Cu2Sn2Te3 (P21/c)

This crystal was built from Ag2Sn2Te3 (P21/c) by replacing Ag by Cu.

Method
PBEsol: plane-wave DFT (VASP), gave the structure

Computing times, on virtual CPUs of a shared Intel Xeon server
Method | k-points | One run
PBEsol (VASP) | 6×4×6 | 4.9 min on 12 CPUs
HSE06 (VASP) | 4×2×3 | 29 min on 16 CPUs
One run is the wall time to compute the 14-atom cell from scratch, at fixed geometry with those k-points, plus any analysis of its bands, orbitals and charges, which differs between methods.

The density of states is a broadened average over interpolated bands, and can be 20% or more from the value at the Fermi level itself. A review of the runs doubts the density of states from PBEsol (VASP), as the average over energy may be far from the value at the Fermi level itself, and can even change the other way.

Properties
Property | PBEsol
Formation energy (eV/atom) | −0.084
Volume per atom (Å³) | 24.40
Density of states within 0.4 eV of E_F (states/eV per atom) | 0.29

It has no band gap in PBEsol, and the states at the Fermi level are mainly Te p and Cu d. The machine-learned potential PET-OMat-S has no result, as it relaxes the parent to another structure.

Structure
The crystal is monoclinic (P21/c). Its primitive cell in POSCAR format:
Cu2Sn2Te3
1.0
6.5631 0 -0.1574
0 8.5624 0
-3.6015 0 6.1646
Cu Sn Te
4 4 6
Direct
0.4274 0.1101 0.082
0.5726 0.8899 0.918
0.5726 0.6101 0.418
0.4274 0.3899 0.582
0.2207 0.6995 0.9251
0.7793 0.3005 0.0749
0.7793 0.1995 0.5749
0.2207 0.8005 0.4251
0 0 0
0 0.5 0.5
0.3039 0.1175 0.6621
0.6961 0.8825 0.3379
0.6961 0.6175 0.8379
0.3039 0.3825 0.1621